Crystal record: YLaIrZn (F-43m)

This crystal was derived from YScIrZn (F-43m) by replacing Sc by La.

Our DFT code relaxed the cell in r2SCAN, with our DFT code's soft PAW datasets, plane waves to 500 eV, Gaussian smearing of 0.1 eV. A copy was also relaxed with the hybrid HSE06 (our DFT code).

Computing times, on virtual CPUs of a shared AMD EPYC server
Method | k-points | One run
r2SCAN (our DFT code) | 9×9×9 | 24 s on 1 CPU
LAK (VASP) | 9×9×9 | not given
r2SCAN-L (VASP) | 9×9×9 | not given
HSE06 (our DFT code) | 7×7×7 | 57 s on 2 CPUs
One run is the wall time to compute the 4-atom cell from scratch, at fixed geometry with those k-points, plus any analysis of its bands, orbitals and charges, which differs between methods.

The plasma energy is the unscreened one, from the bands' slopes on the Fermi surface, which was sampled on a fine grid of its own, and not on the k-mesh. It is not the plasmon's energy, which is shifted by transitions between bands. Among metals that have been measured, Drude fits to optical data mostly come within 10% of such values for simple and noble metals. They are up to about 40% lower for transition metals and their compounds, and lower still for strongly correlated ones. Spin-orbit coupling can matter with Ir: in tests on metals with 5d elements, it lowered the plasma energy by 5% typically and 17% at most. The resistivity is only the part that phonons cause in a perfect, ordered crystal, by the Boltzmann equation with harmonic phonons and no thermal expansion. In tests, half of 74 compounds measured 1.1 to 2 times r2SCAN's value, or 1.2 to 2.1 times PBEsol's, in part from their defects. A quarter measured more, carbides often several times as much, and a few about a third less than was computed. Spin-orbit coupling is left out, and can matter with Ir: in tests with Ta, W, Re, Ir and Pt, leaving it out put the resistivity 4 to 36% low. HSE06 tends to make a metal's bands too wide and its moments too large, so a GGA is often nearer to measurement.

The crystal is cubic (F-43m). Its primitive cell in extended XYZ format, in Å:
4
Lattice="0 3.5667 3.5667 3.5667 0 3.5667 3.5667 3.5667 0" pbc="T T T"
La 3.567 3.567 3.567
Zn 1.783 1.783 1.783
Y 0 0 0
Ir 5.35 5.35 5.35

At 0 K, r2SCAN finds no imaginary vibration in a supercell of 108 atoms, though the machine-learned potential MACE-MPA-0 finds a vibration that is very soft or unstable.

Property | r2SCAN | HSE06
Formation energy (eV/atom) | −0.563 | −0.570
Volume per atom (Å³) | 22.69 | 22.76
Resistivity from phonons at 300 K (mean over directions), in μΩ cm | 26.9 | n/a
Drude plasma energy (mean over directions), in eV | 4.71 | n/a

It has no band gap in r2SCAN. It has none in HSE06 either.